Computed properties of Pb2SnZnTe4 (Pm)

Pb2SnZnTe4 was derived from Pb2SnZnS4 (Pm; itself made from PbS by substitution) by replacing S by Te.

The geometry is from HSE06 (VASP, 450 eV cutoff) under symmetry constraints. Values from r2SCAN (VASP) and the machine-learned potential PET-OMat-S follow a separate relaxation.

Computing times, on virtual CPUs of a shared Intel Xeon server
Method | k-points | One run
HSE06 (VASP) | 2×3×2 | not given
r2SCAN (VASP) | 4×6×3 | not given
GLLB-SC (GPAW) | 4×6×3 | 50 s on 6 CPUs
TASK (VASP) | 4×6×3 | not given
r2SCANh (VASP) | 2×3×2 | not given
PET-OMat-S | n/a | under 1 s on 1 CPU
One run is the wall time to compute the 8-atom cell from scratch, at fixed geometry with those k-points, plus any analysis of its bands, orbitals and charges, which differs between methods. Semilocal runs correct the energies, forces and stresses of HSE06 (VASP) for a coarse k-mesh, and a single run's time leaves them out.

An atom moved by 0.9 Å as the cell relaxed, so its bonds may not be those that it was built with. The cell's proportions changed by 37% as it relaxed. Spin-orbit coupling is left out of the properties listed below, though the crystal holds Pb and Te. Optical values are for the mean permittivity over polarisations, from direct transitions, broadened by 0.1 eV or more, and lack excitons, local fields and phonons. They have a k-mesh of their own (6×10×4), which can leave them a few per cent off. For HSE06 they come from its own bands, often on a coarser mesh. The onset of absorption is not the band gap. In tests on known crystals, it was typically 23% too low in PBEsol and 8% too low in r2SCAN, but 9% too high with the hybrid HSE06. In tests on transparent crystals, the index at 589 nm was typically 11% too high in PBEsol and 6% too high in r2SCAN, and 3 or 4% off with the hybrid HSE06. The HSE06 k-mesh is coarse, which can put its gap about 0.1 eV off.

Property | HSE06 | r2SCAN | PET-OMat-S
Band gap (eV) | 1.31 | 1.02 | n/a
Formation energy (eV/atom) | −0.340 | −0.342 | −0.293
Volume per atom (Å³) | 38.70 | 38.55 | 39.46
Onset of strong absorption (10 per μm), in eV | 2.17 | 1.91 | n/a
Reflectance at 589 nm (%) | 36.5 | 42.7 | n/a
Refractive index at 589 nm | 4.02 | 4.54 | n/a

In HSE06 the gap is indirect; the valence edge is mainly Te p. PBEsol in the program VASP disagrees on the band gap, giving 0.46 eV. TASK in the program VASP disagrees on the band gap, giving 1.69 eV.

At 0 K, PET-OMat-S finds no imaginary vibration in a supercell of 64 atoms.

The crystal is monoclinic (Pm). Its primitive cell in fractional coordinates:
a, b, c = 6.655, 4.328, 11.191 Å; α, β, γ = 90°, 106.16°, 90°
Te 0.7795 0 0.8826
Te 0.3881 0.5 0.0782
Te 0.2565 0.5 0.6396
Te 0.6611 0 0.4524
Zn 0.4944 0 0.6391
Sn 0.8211 0.5 0.0675
Pb 0.3416 0.5 0.3651
Pb 0.2577 0 0.8755